Crystal record: Ru3NiSi2 (P-4m2)

This crystal was modelled from Ir3NiSi2 (P-4m2) by replacing Ir by Ru.

The geometry is from r2SCAN (our DFT code, 500 eV cutoff) under symmetry constraints. Values from the hybrid HSE06 (our DFT code) follow a separate relaxation.

Computing times, on virtual CPUs of a shared AMD EPYC server
Method | k-points | One run
r2SCAN (our DFT code) | 9×9×7 | 52 s on 1 CPU
r2SCAN+rVV10 (VASP) | 9×9×7 | not given
SCAN+rVV10 (VASP) | 9×9×7 | not given
HSE06 (our DFT code) | 7×7×6 | 82 s on 2 CPUs
One run is the wall time to compute the 6-atom cell from scratch, at fixed geometry with those k-points, plus any analysis of its bands, orbitals and charges, which differs between methods.

The properties listed below are for a state with no moment on Ni. The plasma energy is the unscreened one, from the bands' slopes on the Fermi surface, which was sampled on a fine grid of its own, and not on the k-mesh. It is not the plasmon's energy, which is shifted by transitions between bands. Among metals that have been measured, Drude fits to optical data mostly come within 10% of such values for simple and noble metals. They are up to about 40% lower for transition metals and their compounds, and lower still for strongly correlated ones. The mean over directions is a root mean square. The product ρλ of resistivity and mean free path follows from the Fermi surface alone, which was sampled on a fine grid of its own, and not on the k-mesh. It assumes one mean free path λ for all electrons, and gives neither ρ nor λ by itself. The smaller it is, the less resistivity a thin film's or wire's surfaces add. As a guide to real films it is rough: among metals that have been measured, fits to resistivity against thickness match it for some, and are larger for most, at times tenfold. The mean over directions is a harmonic one. HSE06 tends to make a metal's bands too wide and its moments too large, so a GGA is often nearer to measurement.

The crystal is tetragonal (P-4m2). Its primitive cell in extended XYZ format, in Å:
6
Lattice="3.8818 0 0 0 3.8818 0 0 0 5.5797" pbc="T T T"
Si 0 1.941 1.362
Si 1.941 0 4.218
Ni 0 0 0
Ru 1.941 1.941 0
Ru 1.941 1.941 2.79
Ru 0 0 2.79

Formation energy (eV/atom): r2SCAN gives −0.218, HSE06 gives −0.238
Volume per atom (Å³): r2SCAN gives 14.01, HSE06 gives 13.82
Drude plasma energy (mean over directions), in eV: r2SCAN gives 5.71
Resistivity times mean free path, ρλ (mean over directions), in 10⁻¹⁶ Ω m²: r2SCAN gives 7.06

It has no band gap in r2SCAN, and the states at the Fermi level are mainly Ru d. It has none in HSE06 either.

At 0 K, PBEsol in our DFT code finds almost no stiffness against one strain.